Relaxed structures: HfTiNbN3

Biaxial strain was applied to HfTiNbN3 in the (110) plane. Positive strain is tensile. The atoms and the rest of the lattice relaxed, so that the only stress is the imposed one.

HfTiNbN3 (I4mm), -1.5% biaxial strain in the (110) plane, relaxed in PBEsol (VASP):
{"group": "Fmm2", "cell": {"a": 4.309, "b": 4.399, "c": 12.972}, "sites": [["Hf", "4a", 0, 0, 0.6654], ["N", "4a", 0, 0, 0.1641], ["N", "4a", 0, 0, 0.5024], ["N", "4a", 0, 0, 0.834], ["Nb", "4a", 0, 0, 0.3406], ["Ti", "4a", 0, 0, 0.9936]]}

HfTiNbN3 (I4mm), +1.5% biaxial strain in the (110) plane, relaxed in PBEsol (VASP):
{"group": "Fmm2", "cell": {"a": 4.349, "b": 4.44, "c": 13.367}, "sites": [["Hf", "4a", 0, 0, 0.3359], ["N", "4a", 0, 0, 0.1681], ["N", "4a", 0, 0, 0.4964], ["N", "4a", 0, 0, 0.8341], ["Nb", "4a", 0, 0, 0.6562], ["Ti", "4a", 0, 0, 0.0092]]}

HfTiNbN3 (I4mm), +3% biaxial strain in the (110) plane, relaxed in PBEsol (VASP):
{"group": "Fmm2", "cell": {"a": 4.325, "b": 4.506, "c": 13.564}, "sites": [["Hf", "4a", 0, 0, 0.3367], ["N", "4a", 0, 0, 0.1687], ["N", "4a", 0, 0, 0.4961], ["N", "4a", 0, 0, 0.8335], ["Nb", "4a", 0, 0, 0.6549], ["Ti", "4a", 0, 0, 0.0102]]}

HfTiNbN3 (I4mm), +3% biaxial strain in the (110) plane, other dimensions held, relaxed in PBEsol (VASP):
{"group": "Fmm2", "cell": {"a": 4.374, "b": 4.506, "c": 13.564}, "sites": [["Hf", "4a", 0, 0, 0.3365], ["N", "4a", 0, 0, 0.1685], ["N", "4a", 0, 0, 0.4961], ["N", "4a", 0, 0, 0.8336], ["Nb", "4a", 0, 0, 0.655], ["Ti", "4a", 0, 0, 0.0101]]}
